Relaxed structures: ZrTe

A uniaxial stress strained ZrTe along [11-20]. Positive strain is tensile. The atoms and the rest of the lattice relaxed, so that the only stress is the imposed one.

ZrTe (P-6m2), relaxed in LDA (Quantum ESPRESSO):
{"group": "P-6m2", "cell": {"a": 3.723, "c": 3.828}, "sites": [["Te", "1d", "1/3", "2/3", 0.5], ["Zr", "1a", 0, 0, 0]]}

ZrTe (P-6m2), relaxed in r2SCAN-L (VASP):
{"group": "P-6m2", "cell": {"a": 3.808, "c": 3.876}, "sites": [["Te", "1d", "1/3", "2/3", 0.5], ["Zr", "1a", 0, 0, 0]]}

ZrTe (P-6m2), -2.4% uniaxial strain along [11-20], relaxed in r2SCAN (VASP):
{"group": "Amm2", "cell": {"a": 3.895, "b": 3.716, "c": 6.634}, "sites": [["Te", "2b", 0.5, 0, 0.6682], ["Zr", "2a", 0, 0, 0.9985]]}

ZrTe (P-6m2), -2.4% uniaxial strain along [11-20], relaxed in PBEsol (VASP):
{"group": "Amm2", "cell": {"a": 3.886, "b": 3.65, "c": 6.509}, "sites": [["Te", "2b", 0.5, 0, 0.6683], ["Zr", "2a", 0, 0, 0.9984]]}

ZrTe (P-6m2), -2.4% uniaxial strain along [11-20], relaxed in r2SCAN-L (VASP):
{"group": "Amm2", "cell": {"a": 3.906, "b": 3.717, "c": 6.633}, "sites": [["Te", "2b", 0.5, 0, 0.6682], ["Zr", "2a", 0, 0, 0.9985]]}

ZrTe (P-6m2), -1.2% uniaxial strain along [11-20], relaxed in r2SCAN (VASP):
{"group": "Amm2", "cell": {"a": 3.881, "b": 3.762, "c": 6.616}, "sites": [["Te", "2b", 0.5, 0, 0.6674], ["Zr", "2a", 0, 0, 0.9992]]}

ZrTe (P-6m2), -1.2% uniaxial strain along [11-20], relaxed in PBEsol (VASP):
{"group": "Amm2", "cell": {"a": 3.869, "b": 3.695, "c": 6.495}, "sites": [["Te", "2b", 0.5, 0, 0.6675], ["Zr", "2a", 0, 0, 0.9992]]}

ZrTe (P-6m2), -1.2% uniaxial strain along [11-20], relaxed in r2SCAN-L (VASP):
{"group": "Amm2", "cell": {"a": 3.89, "b": 3.762, "c": 6.616}, "sites": [["Te", "2b", 0.5, 0, 0.6675], ["Zr", "2a", 0, 0, 0.9992]]}

ZrTe (P-6m2), +1.2% uniaxial strain along [11-20], relaxed in r2SCAN (VASP):
{"group": "Amm2", "cell": {"a": 3.854, "b": 3.853, "c": 6.572}, "sites": [["Te", "2b", 0.5, 0, 0.3341], ["Zr", "2a", 0, 0, 0.9992]]}

ZrTe (P-6m2), +1.2% uniaxial strain along [11-20], relaxed in PBEsol (VASP):
{"group": "Amm2", "cell": {"a": 3.838, "b": 3.785, "c": 6.459}, "sites": [["Te", "2b", 0.5, 0, 0.3342], ["Zr", "2a", 0, 0, 0.9991]]}

ZrTe (P-6m2), +1.2% uniaxial strain along [11-20], relaxed in r2SCAN-L (VASP):
{"group": "Amm2", "cell": {"a": 3.862, "b": 3.854, "c": 6.572}, "sites": [["Te", "2b", 0.5, 0, 0.3342], ["Zr", "2a", 0, 0, 0.9992]]}

ZrTe (P-6m2), +2.4% uniaxial strain along [11-20], relaxed in r2SCAN (VASP):
{"group": "Amm2", "cell": {"a": 3.84, "b": 3.899, "c": 6.551}, "sites": [["Te", "2b", 0.5, 0, 0.335], ["Zr", "2a", 0, 0, 0.9984]]}

ZrTe (P-6m2), +2.4% uniaxial strain along [11-20], relaxed in PBEsol (VASP):
{"group": "Amm2", "cell": {"a": 3.822, "b": 3.83, "c": 6.441}, "sites": [["Te", "2b", 0.5, 0, 0.3351], ["Zr", "2a", 0, 0, 0.9983]]}

ZrTe (P-6m2), +2.4% uniaxial strain along [11-20], relaxed in LDA (Quantum ESPRESSO):
{"group": "Amm2", "cell": {"a": 3.797, "b": 3.812, "c": 6.412}, "sites": [["Te", "2b", 0.5, 0, 0.3351], ["Zr", "2a", 0, 0, 0.9982]]}

ZrTe (P-6m2), +2.4% uniaxial strain along [11-20], relaxed in r2SCAN-L (VASP):
{"group": "Amm2", "cell": {"a": 3.848, "b": 3.899, "c": 6.551}, "sites": [["Te", "2b", 0.5, 0, 0.335], ["Zr", "2a", 0, 0, 0.9983]]}

ZrTe (P-6m2), +2.4% uniaxial strain along [11-20], other dimensions held, relaxed in r2SCAN (VASP):
{"group": "Amm2", "cell": {"a": 3.867, "b": 3.899, "c": 6.595}, "sites": [["Te", "2b", 0.5, 0, 0.3345], ["Zr", "2a", 0, 0, 0.9988]]}

ZrTe (P-6m2), +2.4% uniaxial strain along [11-20], other dimensions held, relaxed in PBEsol (VASP):
{"group": "Amm2", "cell": {"a": 3.854, "b": 3.83, "c": 6.478}, "sites": [["Te", "2b", 0.5, 0, 0.3347], ["Zr", "2a", 0, 0, 0.9987]]}

ZrTe (P-6m2), +2.4% uniaxial strain along [11-20], other dimensions held, relaxed in r2SCAN-L (VASP):
{"group": "Amm2", "cell": {"a": 3.876, "b": 3.899, "c": 6.596}, "sites": [["Te", "2b", 0.5, 0, 0.3346], ["Zr", "2a", 0, 0, 0.9988]]}
